Relaxed structures: Ti7Ni6

Biaxial strain was applied to Ti7Ni6 in the (0001) plane. Positive strain is tensile. The atoms and the rest of the lattice relaxed, so that the only stress is the imposed one.

Ti7Ni6 (R-3m), relaxed in PBEsol:
{"group": "R-3m", "cell": {"a": 4.81, "c": 25.69}, "sites": [["Ni", "18h", 0.0052, 0.5026, 0.4111], ["Ti", "3a", 0, 0, 0], ["Ti", "6c", 0, 0, 0.1663], ["Ti", "6c", 0, 0, 0.3458], ["Ti", "6c", 0, 0, 0.4508]]}

Ti7Ni6 (R-3m), relaxed in r2SCAN+rVV10:
{"group": "R-3m", "cell": {"a": 4.823, "c": 25.843}, "sites": [["Ni", "18h", 0.0055, 0.5027, 0.4108], ["Ti", "3a", 0, 0, 0], ["Ti", "6c", 0, 0, 0.1661], ["Ti", "6c", 0, 0, 0.3452], ["Ti", "6c", 0, 0, 0.4505]]}

Ti7Ni6 (R-3m), relaxed in HSE06:
{"group": "R-3m", "cell": {"a": 4.836, "c": 26.023}, "sites": [["Ni", "18h", 0.003, 0.5015, 0.411], ["Ti", "3a", 0, 0, 0], ["Ti", "6c", 0, 0, 0.1664], ["Ti", "6c", 0, 0, 0.3373], ["Ti", "6c", 0, 0, 0.449]]}

Ti7Ni6 (R-3m), -0.75% biaxial strain in the (0001) plane, relaxed in r2SCAN:
{"group": "R-3m", "cell": {"a": 4.8, "c": 26.091}, "sites": [["Ni", "18h", 0.0052, 0.5026, 0.4108], ["Ti", "3a", 0, 0, 0], ["Ti", "6c", 0, 0, 0.1661], ["Ti", "6c", 0, 0, 0.345], ["Ti", "6c", 0, 0, 0.4504]]}

Ti7Ni6 (R-3m), -0.75% biaxial strain in the (0001) plane, relaxed in PBEsol:
{"group": "R-3m", "cell": {"a": 4.774, "c": 25.866}, "sites": [["Ni", "18h", 0.0049, 0.5024, 0.4111], ["Ti", "3a", 0, 0, 0], ["Ti", "6c", 0, 0, 0.1664], ["Ti", "6c", 0, 0, 0.3457], ["Ti", "6c", 0, 0, 0.4507]]}

Ti7Ni6 (R-3m), -0.75% biaxial strain in the (0001) plane, relaxed in r2SCAN+rVV10:
{"group": "R-3m", "cell": {"a": 4.786, "c": 26.013}, "sites": [["Ni", "18h", 0.0052, 0.5026, 0.4108], ["Ti", "3a", 0, 0, 0], ["Ti", "6c", 0, 0, 0.1661], ["Ti", "6c", 0, 0, 0.3451], ["Ti", "6c", 0, 0, 0.4504]]}

Ti7Ni6 (R-3m), -0.75% biaxial strain in the (0001) plane, relaxed in HSE06:
{"group": "R-3m", "cell": {"a": 4.8, "c": 26.164}, "sites": [["Ni", "18h", 0.0029, 0.5014, 0.411], ["Ti", "3a", 0, 0, 0], ["Ti", "6c", 0, 0, 0.1664], ["Ti", "6c", 0, 0, 0.3376], ["Ti", "6c", 0, 0, 0.4492]]}

Ti7Ni6 (R-3m), +0.75% biaxial strain in the (0001) plane, relaxed in r2SCAN:
{"group": "R-3m", "cell": {"a": 4.872, "c": 25.743}, "sites": [["Ni", "18h", 0.0058, 0.5029, 0.4108], ["Ti", "3a", 0, 0, 0], ["Ti", "6c", 0, 0, 0.1661], ["Ti", "6c", 0, 0, 0.345], ["Ti", "6c", 0, 0, 0.4505]]}

Ti7Ni6 (R-3m), +0.75% biaxial strain in the (0001) plane, relaxed in PBEsol:
{"group": "R-3m", "cell": {"a": 4.846, "c": 25.504}, "sites": [["Ni", "18h", 0.0055, 0.5028, 0.4111], ["Ti", "3a", 0, 0, 0], ["Ti", "6c", 0, 0, 0.1663], ["Ti", "6c", 0, 0, 0.346], ["Ti", "6c", 0, 0, 0.4509]]}

Ti7Ni6 (R-3m), +0.75% biaxial strain in the (0001) plane, relaxed in r2SCAN+rVV10:
{"group": "R-3m", "cell": {"a": 4.859, "c": 25.664}, "sites": [["Ni", "18h", 0.0058, 0.5029, 0.4108], ["Ti", "3a", 0, 0, 0], ["Ti", "6c", 0, 0, 0.1661], ["Ti", "6c", 0, 0, 0.3453], ["Ti", "6c", 0, 0, 0.4505]]}

Ti7Ni6 (R-3m), +0.75% biaxial strain in the (0001) plane, relaxed in HSE06 (doubtful: the cell's symmetry or starting geometry may have kept it from a lower structure):
{"group": "R-3m", "cell": {"a": 4.872, "c": 25.641}, "sites": [["Ni", "18h", 0.0056, 0.5028, 0.4103], ["Ti", "3a", 0, 0, 0], ["Ti", "6c", 0, 0, 0.1662], ["Ti", "6c", 0, 0, 0.3447], ["Ti", "6c", 0, 0, 0.451]]}

Ti7Ni6 (R-3m), +1.5% biaxial strain in the (0001) plane, relaxed in r2SCAN:
{"group": "R-3m", "cell": {"a": 4.909, "c": 25.554}, "sites": [["Ni", "18h", 0.0061, 0.5031, 0.4108], ["Ti", "3a", 0, 0, 0], ["Ti", "6c", 0, 0, 0.1661], ["Ti", "6c", 0, 0, 0.3451], ["Ti", "6c", 0, 0, 0.4506]]}

Ti7Ni6 (R-3m), +1.5% biaxial strain in the (0001) plane, relaxed in PBEsol:
{"group": "R-3m", "cell": {"a": 4.882, "c": 25.311}, "sites": [["Ni", "18h", 0.0059, 0.503, 0.4111], ["Ti", "3a", 0, 0, 0], ["Ti", "6c", 0, 0, 0.1663], ["Ti", "6c", 0, 0, 0.3461], ["Ti", "6c", 0, 0, 0.451]]}

Ti7Ni6 (R-3m), +1.5% biaxial strain in the (0001) plane, relaxed in r2SCAN+rVV10:
{"group": "R-3m", "cell": {"a": 4.895, "c": 25.477}, "sites": [["Ni", "18h", 0.0062, 0.5031, 0.4108], ["Ti", "3a", 0, 0, 0], ["Ti", "6c", 0, 0, 0.1661], ["Ti", "6c", 0, 0, 0.3454], ["Ti", "6c", 0, 0, 0.4506]]}

Ti7Ni6 (R-3m), +1.5% biaxial strain in the (0001) plane, relaxed in HSE06 (doubtful: the cell's symmetry or starting geometry may have kept it from a lower structure):
{"group": "R-3m", "cell": {"a": 4.909, "c": 25.325}, "sites": [["Ni", "18h", 0.0067, 0.5033, 0.41], ["Ti", "3a", 0, 0, 0], ["Ti", "6c", 0, 0, 0.1658], ["Ti", "6c", 0, 0, 0.3484], ["Ti", "6c", 0, 0, 0.4528]]}

Ti7Ni6 (R-3m), +1.5% biaxial strain in the (0001) plane, other dimensions held, relaxed in r2SCAN:
{"group": "R-3m", "cell": {"a": 4.909, "c": 25.923}, "sites": [["Ni", "18h", 0.0055, 0.5028, 0.4108], ["Ti", "3a", 0, 0, 0], ["Ti", "6c", 0, 0, 0.1661], ["Ti", "6c", 0, 0, 0.3436], ["Ti", "6c", 0, 0, 0.45]]}

Ti7Ni6 (R-3m), +1.5% biaxial strain in the (0001) plane, other dimensions held, relaxed in PBEsol:
{"group": "R-3m", "cell": {"a": 4.882, "c": 25.69}, "sites": [["Ni", "18h", 0.0054, 0.5027, 0.4111], ["Ti", "3a", 0, 0, 0], ["Ti", "6c", 0, 0, 0.1664], ["Ti", "6c", 0, 0, 0.3451], ["Ti", "6c", 0, 0, 0.4505]]}

Ti7Ni6 (R-3m), +1.5% biaxial strain in the (0001) plane, other dimensions held, relaxed in r2SCAN+rVV10:
{"group": "R-3m", "cell": {"a": 4.895, "c": 25.843}, "sites": [["Ni", "18h", 0.0056, 0.5028, 0.4108], ["Ti", "3a", 0, 0, 0], ["Ti", "6c", 0, 0, 0.1661], ["Ti", "6c", 0, 0, 0.3441], ["Ti", "6c", 0, 0, 0.4501]]}

Ti7Ni6 (R-3m), +1.5% biaxial strain in the (0001) plane, other dimensions held, relaxed in HSE06:
{"group": "R-3m", "cell": {"a": 4.909, "c": 26.021}, "sites": [["Ni", "18h", 0.0029, 0.5015, 0.4108], ["Ti", "3a", 0, 0, 0], ["Ti", "6c", 0, 0, 0.1663], ["Ti", "6c", 0, 0, 0.3365], ["Ti", "6c", 0, 0, 0.4489]]}
